Crystal record: SbGa4NAs4 (R3m)

This crystal was modelled from InGa4NAs4 (R3m; itself made from GaAs by substitution) by replacing In by Sb.

We optimised the atoms and lattice with plane-wave r2SCAN in our DFT code, keeping the symmetry. For comparison we relaxed it with the hybrid HSE06 (our DFT code) and PBEsol (our DFT code).

Computing times, on virtual CPUs of a shared AMD EPYC server
Method | k-points | One run
r2SCAN (our DFT code) | 9×9×9 | 3.8 min on 1 CPU
r2SCAN (VASP) | 9×9×9 | not given
PBEsol (our DFT code) | 9×9×9 | 2.7 min on 1 CPU
rMS-RPBEl (VASP) | 9×9×9 | not given
r2SCAN+SOC (our DFT code) | 9×9×9 | 3.3 min on 4 CPUs
HSE06 (our DFT code) | 9×9×9 | 2.1 min on 16 CPUs
One run is the wall time to compute the 10-atom cell from scratch, at fixed geometry with those k-points, plus any analysis of its bands, orbitals and charges, which differs between methods.

A machine-learned potential finds that this structure, once disturbed, distorts and gains at least 20 meV per atom. Spin-orbit coupling is left out of the properties listed below, though the crystal holds Sb. The density of states is a broadened average over interpolated bands, and can be 20% or more from the value at the Fermi level itself.

Property | Method and value
Band gap (eV) | r2SCAN gives 0.12, HSE06 gives 0.42, PBEsol gives 0.00
Formation energy (eV/atom) | r2SCAN gives −0.203, HSE06 gives −0.178, PBEsol gives −0.118
Volume per atom (Å³) | r2SCAN gives 21.55, HSE06 gives 21.59, PBEsol gives 21.41
Density of states at E_F (states/eV per atom) | PBEsol gives 0.03

At 0 K, the machine-learned potential PET-MAD-S 1.6 finds it unstable, with imaginary vibration in a supercell of 40 atoms (down to 265i cm⁻¹).

The crystal is trigonal (R3m). Its primitive cell in POSCAR format:
SbGa4NAs4
1.0
-2.0056 3.4738 0
2.0056 3.4738 0
2.0056 -1.1579 -15.468
N Ga As Sb
1 4 4 1
Direct
0.502 0.749 0.7531
0.9922 0.0039 0.9883
0.7999 0.6 0.1999
0.6074 0.1963 0.4111
0.4157 0.7922 0.6235
0.0977 0.9511 0.1466
0.9053 0.5473 0.358
0.7126 0.1437 0.5689
0.2908 0.3546 0.9362
0.1763 0.4118 0.7645